PbAg4Sb2 (R-3m)

PbAg4Sb2 was derived from NaCu4Sb2 (R-3m) by replacing Cu by Pt, then replacing Pt by Ag, then replacing Na by Pb.

Method
The DFT code relaxed the cell in PBE, with the DFT code's soft PAW datasets, plane waves to 420 eV, Gaussian smearing of 0.1 eV. A copy was also relaxed with the machine-learned potential PET-MAD-S 1.6 and r2SCAN.

Computing times, on virtual CPUs of a shared Intel Xeon (Granite Rapids) server
Method | k-points | One run
PBE | 9×9×9 | 3.2 min on 1 CPU
r2SCAN | 9×9×9 | 1.7 min on 1 CPU
PET-MAD-S 1.6 | n/a | under 1 s on 1 CPU
One run is the wall time to compute the 7-atom cell from scratch, at fixed geometry with those k-points, plus any analysis of its bands, orbitals and charges, which differs between methods.

A machine-learned potential finds that this structure, once disturbed, distorts and gains at least 21 meV per atom. The density of states is a broadened average over interpolated bands, and can be 20% or more from the value at the Fermi level itself.

Structure
{"space_group": "R-3m (No. 166, hexagonal axes)", "abc_angstrom": [4.752, 4.752, 25.342], "angles": [90, 90, 120], "sites": [["Pb", "3a", 0, 0, 0], ["Ag", "6c", 0, 0, 0.1446], ["Ag", "6c", 0, 0, 0.4403], ["Sb", "6c", 0, 0, 0.2585]]}

Properties
Method | Formation energy (eV/atom) | Volume per atom (Å³) | Density of states at E_F (states/eV per atom)
PBE | 0.027 | 23.60 | 0.23
PET-MAD-S 1.6 | 0.011 | 23.13 | n/a
r2SCAN | 0.024 | 23.10 | 0.19

It has no band gap in PBE.

Stability
At 0 K, PET-MAD-S 1.6 finds almost no stiffness against one strain. In PBE it is unstable against its elements.